Relaxed structures: AuAg4

The outermost plane of Ag on both faces of a (001) film of AuAg4 was replaced by Li, Cu or Pd. The film has 5 atoms in its cell. They relaxed, at the in-plane lattice that an earlier step gave it.

A (001) film of AuAg4, about 10 Å thick ({100} on the underlying cubic axes), relaxed in PBEsol (our DFT code):
5
Lattice="2.8517 0 0 0 2.8517 0 0 0 21.2199" pbc="T T F"
Ag 1.426 1.426 6.551
Ag 0 0 8.544
Au 1.426 1.426 10.61
Ag 0 0 12.676
Ag 1.426 1.426 14.669

A (001) film of AuAg4, about 10 Å thick ({100} on the underlying cubic axes), relaxed in LDA (VASP):
5
Lattice="2.8517 0 0 0 2.8517 0 0 0 21.2199" pbc="T T F"
Ag 1.426 1.426 6.656
Ag 0 0 8.59
Au 1.426 1.426 10.61
Ag 0 0 12.63
Ag 1.426 1.426 14.564

A (001) film of AuAg4, about 10 Å thick ({100} on the underlying cubic axes), relaxed in r2SCAN (VASP):
5
Lattice="2.8517 0 0 0 2.8517 0 0 0 21.2199" pbc="T T F"
Ag 1.426 1.426 6.443
Ag 0 0 8.49
Au 1.426 1.426 10.61
Ag 0 0 12.73
Ag 1.426 1.426 14.777

A (001) film of AuAg4, about 10 Å thick ({100} on the underlying cubic axes), relaxed in mBEEF (VASP):
5
Lattice="2.8517 0 0 0 2.8517 0 0 0 21.2199" pbc="T T F"
Ag 1.426 1.426 6.442
Ag 0 0 8.504
Au 1.426 1.426 10.61
Ag 0 0 12.716
Ag 1.426 1.426 14.778

A (001) film of AuAg4, about 10 Å thick ({100} on the underlying cubic axes), with Li for the outermost Ag, relaxed in PBEsol (our DFT code) (doubtful):
5
Lattice="2.8517 0 0 0 2.8517 0 0 0 21.1163" pbc="T T F"
Li 1.426 1.426 6.697
Ag 0 0 8.471
Au 1.426 1.426 10.558
Ag 0 0 12.646
Li 1.426 1.426 14.419

A (001) film of AuAg4, about 10 Å thick ({100} on the underlying cubic axes), with Li for the outermost Ag, relaxed in r2SCAN (VASP):
5
Lattice="2.8517 0 0 0 2.8517 0 0 0 21.1163" pbc="T T F"
Li 1.426 1.426 6.624
Ag 0 0 8.41
Au 1.426 1.426 10.558
Ag 0 0 12.706
Li 1.426 1.426 14.493

A (001) film of AuAg4, about 10 Å thick ({100} on the underlying cubic axes), with Li for the outermost Ag, relaxed in mBEEF (VASP):
5
Lattice="2.8517 0 0 0 2.8517 0 0 0 21.1163" pbc="T T F"
Li 1.426 1.426 6.656
Ag 0 0 8.415
Au 1.426 1.426 10.558
Ag 0 0 12.702
Li 1.426 1.426 14.461

A (001) film of AuAg4, about 10 Å thick ({100} on the underlying cubic axes), with Cu for the outermost Ag, relaxed in PBEsol (our DFT code):
5
Lattice="2.8517 0 0 0 2.8517 0 0 0 21.1163" pbc="T T F"
Cu 1.426 1.426 6.802
Ag 0 0 8.475
Au 1.426 1.426 10.558
Ag 0 0 12.641
Cu 1.426 1.426 14.315

A (001) film of AuAg4, about 10 Å thick ({100} on the underlying cubic axes), with Cu for the outermost Ag, relaxed in r2SCAN (VASP):
5
Lattice="2.8517 0 0 0 2.8517 0 0 0 21.1163" pbc="T T F"
Cu 1.426 1.426 6.687
Ag 0 0 8.401
Au 1.426 1.426 10.558
Ag 0 0 12.715
Cu 1.426 1.426 14.429

A (001) film of AuAg4, about 10 Å thick ({100} on the underlying cubic axes), with Pd for the outermost Ag, relaxed in PBEsol (our DFT code):
5
Lattice="2.8517 0 0 0 2.8517 0 0 0 21.1163" pbc="T T F"
Pd 1.426 1.426 6.612
Ag 0 0 8.512
Au 1.426 1.426 10.558
Ag 0 0 12.605
Pd 1.426 1.426 14.504

A (001) film of AuAg4, about 10 Å thick ({100} on the underlying cubic axes), with Pd for the outermost Ag, relaxed in LDA (VASP):
5
Lattice="2.8517 0 0 0 2.8517 0 0 0 21.1163" pbc="T T F"
Pd 1.426 1.426 6.715
Ag 0 0 8.563
Au 1.426 1.426 10.558
Ag 0 0 12.554
Pd 1.426 1.426 14.401

A (001) film of AuAg4, about 10 Å thick ({100} on the underlying cubic axes), with Pd for the outermost Ag, relaxed in r2SCAN (VASP):
5
Lattice="2.8517 0 0 0 2.8517 0 0 0 21.1163" pbc="T T F"
Pd 1.426 1.426 6.497
Ag 0 0 8.445
Au 1.426 1.426 10.558
Ag 0 0 12.671
Pd 1.426 1.426 14.619

A (001) film of AuAg4, about 10 Å thick ({100} on the underlying cubic axes), with Pd for the outermost Ag, relaxed in mBEEF (VASP):
5
Lattice="2.8517 0 0 0 2.8517 0 0 0 21.1163" pbc="T T F"
Pd 1.426 1.426 6.519
Ag 0 0 8.467
Au 1.426 1.426 10.558
Ag 0 0 12.65
Pd 1.426 1.426 14.598
